Computed properties of Ag3GaO3 (R32)

Ag3GaO3 was modelled from Ag3BO3 (R32) by replacing B by Ga.

VASP relaxed the cell in r2SCAN, with PBE PAW potentials (O, Ga_d, Ag), a 520 eV cutoff, Gaussian smearing of 0.1 eV. A copy was also relaxed with PBEsol (VASP) and the machine-learned potential SevenNet-0.

Computing times, on virtual CPUs of a shared Intel Xeon server
Method | k-points | One run
r2SCAN (VASP) | 13×13×13 | 78 s on 16 CPUs
PBEsol (VASP) | 13×13×13 | 3.3 min on 2 CPUs
r2SCAN+rVV10 (VASP) | 13×13×13 | 5.5 min on 4 CPUs
SevenNet-0 | n/a | under 1 s on 1 CPU
One run is the wall time to compute the 7-atom cell from scratch, at fixed geometry with those k-points, plus any analysis of its bands, orbitals and charges, which differs between methods.

A machine-learned potential finds that this structure, once disturbed, distorts and gains at least 180 meV per atom. The density of states is a broadened average over interpolated bands, and can be 20% or more from the value at the Fermi level itself. A review of the runs doubts the density of states from r2SCAN (VASP) and r2SCAN+rVV10 (VASP), as the average over energy may be far from the value at the Fermi level itself, and can even change the other way. A review of the runs doubts the density of states from r2SCAN (VASP) and r2SCAN+rVV10 (VASP), as the average over energy may be centred away from the program's own Fermi level.

data_Ag3GaO3
_symmetry_space_group_name_H-M 'R32'
_symmetry_Int_Tables_number 155
_cell_length_a 10.812
_cell_length_b 10.812
_cell_length_c 3.123
_cell_angle_alpha 90
_cell_angle_beta 90
_cell_angle_gamma 120
loop_
_atom_site_label
_atom_site_fract_x
_atom_site_fract_y
_atom_site_fract_z
Ga1 0 0 0
O1 0 0.1642 0
Ag1 0 0.5218 0

Formation energy (eV/atom): r2SCAN gives −0.534, PBEsol gives −0.437, SevenNet-0 gives −0.497
Volume per atom (Å³): r2SCAN gives 15.06, PBEsol gives 14.38, SevenNet-0 gives 15.31
Density of states at E_F (states/eV per atom): r2SCAN gives 0.48, PBEsol gives 0.59

It has no band gap in r2SCAN, and the states at the Fermi level are mainly Ag d and O p.

At 0 K, SevenNet-0 finds it unstable, with imaginary vibration at the zone centre (down to 112i cm⁻¹).